Relaxed structures: ScMn3Ni8

In ScMn3Ni8, one Ni atom in 24 (site 1 of 4) was replaced by Co, Cu or Zn. All runs used one cell of 36 atoms, in which the atoms and the lattice relaxed.

ScMn3Ni8 (P3m1), spin-polarized, relaxed in r2SCAN:
{"group": "P3m1", "cell": {"a": 4.72, "c": 7.692}, "sites": [["Mn", "1a", 0, 0, 0.3804], ["Mn", "1c", "2/3", "1/3", 0.4973], ["Mn", "1c", "2/3", "1/3", 0.8565], ["Ni", "1b", "1/3", "2/3", 0.4319], ["Ni", "1b", "1/3", "2/3", 0.9331], ["Ni", "3d", 0.1647, 0.3295, 0.6802], ["Ni", "3d", 0.5031, 0.0062, 0.1873], ["Sc", "1a", 0, 0, 0.0008]]}

Co substituting for Ni (site 1 of 4) in ScMn3Ni8 (P3m1), 1 in 24, spin-polarized, relaxed in r2SCAN:
{"group": "P31m", "cell": {"a": 8.187, "c": 7.674}, "sites": [["Co", "1a", 0, 0, 0.5673], ["Mn", "3c", 0, 0.3327, 0.1426], ["Mn", "3c", 0, 0.3351, 0.503], ["Mn", "3c", 0, 0.6653, 0.6202], ["Ni", "1a", 0, 0, 0.0667], ["Ni", "2b", "1/3", "2/3", 0.0672], ["Ni", "2b", "1/3", "2/3", 0.5682], ["Ni", "3c", 0, 0.17, 0.8101], ["Ni", "3c", 0, 0.8312, 0.3217], ["Ni", "6d", 0.1636, 0.4968, 0.813], ["Ni", "6d", 0.1645, 0.6664, 0.3198], ["Sc", "3c", 0, 0.6668, 0.9995]]}

Co substituting for Ni (site 1 of 4) in ScMn3Ni8 (P3m1), 1 in 24, spin-polarized, relaxed in PBEsol:
{"group": "P31m", "cell": {"a": 8.097, "c": 7.597}, "sites": [["Co", "1a", 0, 0, 0.4331], ["Mn", "3c", 0, 0.333, 0.8549], ["Mn", "3c", 0, 0.3341, 0.4961], ["Mn", "3c", 0, 0.6659, 0.3805], ["Ni", "1a", 0, 0, 0.9338], ["Ni", "2b", "1/3", "2/3", 0.4323], ["Ni", "2b", "1/3", "2/3", 0.933], ["Ni", "3c", 0, 0.1698, 0.191], ["Ni", "3c", 0, 0.8313, 0.6785], ["Ni", "6d", 0.1636, 0.4965, 0.1879], ["Ni", "6d", 0.1645, 0.6667, 0.6798], ["Sc", "3c", 0, 0.6667, 0.0003]]}

Cu substituting for Ni (site 1 of 4) in ScMn3Ni8 (P3m1), 1 in 24, spin-polarized, relaxed in r2SCAN:
{"group": "P31m", "cell": {"a": 8.19, "c": 7.685}, "sites": [["Cu", "1a", 0, 0, 0.5685], ["Mn", "3c", 0, 0.3354, 0.6206], ["Mn", "3c", 0, 0.665, 0.5012], ["Mn", "3c", 0, 0.6651, 0.1418], ["Ni", "1a", 0, 0, 0.0675], ["Ni", "2b", "1/3", "2/3", 0.067], ["Ni", "2b", "1/3", "2/3", 0.568], ["Ni", "3c", 0, 0.1695, 0.3173], ["Ni", "3c", 0, 0.8293, 0.8164], ["Ni", "6d", 0.1637, 0.6666, 0.8128], ["Ni", "6d", 0.165, 0.4982, 0.3196], ["Sc", "3c", 0, 0.3336, 0.0002]]}

Cu substituting for Ni (site 1 of 4) in ScMn3Ni8 (P3m1), 1 in 24, spin-polarized, relaxed in PBEsol:
{"group": "P31m", "cell": {"a": 8.112, "c": 7.594}, "sites": [["Cu", "1a", 0, 0, 0.4318], ["Mn", "3c", 0, 0.336, 0.3794], ["Mn", "3c", 0, 0.6651, 0.498], ["Mn", "3c", 0, 0.6656, 0.857], ["Ni", "1a", 0, 0, 0.9326], ["Ni", "2b", "1/3", "2/3", 0.4327], ["Ni", "2b", "1/3", "2/3", 0.9333], ["Ni", "3c", 0, 0.1697, 0.6811], ["Ni", "3c", 0, 0.8291, 0.1853], ["Ni", "6d", 0.1636, 0.6664, 0.1883], ["Ni", "6d", 0.1646, 0.4981, 0.6801], ["Sc", "3c", 0, 0.3333, 0.9994]]}

Zn substituting for Ni (site 1 of 4) in ScMn3Ni8 (P3m1), 1 in 24, spin-polarized, relaxed in r2SCAN:
{"group": "P31m", "cell": {"a": 8.209, "c": 7.676}, "sites": [["Mn", "3c", 0, 0.3356, 0.8589], ["Mn", "3c", 0, 0.3372, 0.4997], ["Mn", "3c", 0, 0.6615, 0.3788], ["Ni", "1a", 0, 0, 0.9322], ["Ni", "2b", "1/3", "2/3", 0.4321], ["Ni", "2b", "1/3", "2/3", 0.9332], ["Ni", "3c", 0, 0.172, 0.1829], ["Ni", "3c", 0, 0.8296, 0.6826], ["Ni", "6d", 0.1637, 0.4975, 0.1871], ["Ni", "6d", 0.165, 0.6666, 0.6807], ["Sc", "3c", 0, 0.6671, 0.9995], ["Zn", "1a", 0, 0, 0.4307]]}

Zn substituting for Ni (site 1 of 4) in ScMn3Ni8 (P3m1), 1 in 24, spin-polarized, relaxed in PBEsol:
{"group": "P31m", "cell": {"a": 8.126, "c": 7.591}, "sites": [["Mn", "3c", 0, 0.3347, 0.8576], ["Mn", "3c", 0, 0.337, 0.4987], ["Mn", "3c", 0, 0.6607, 0.379], ["Ni", "1a", 0, 0, 0.9323], ["Ni", "2b", "1/3", "2/3", 0.4329], ["Ni", "2b", "1/3", "2/3", 0.9335], ["Ni", "3c", 0, 0.1719, 0.1842], ["Ni", "3c", 0, 0.8296, 0.6808], ["Ni", "6d", 0.1636, 0.4975, 0.1884], ["Ni", "6d", 0.1646, 0.6661, 0.6804], ["Sc", "3c", 0, 0.667, 0.9994], ["Zn", "1a", 0, 0, 0.4309]]}
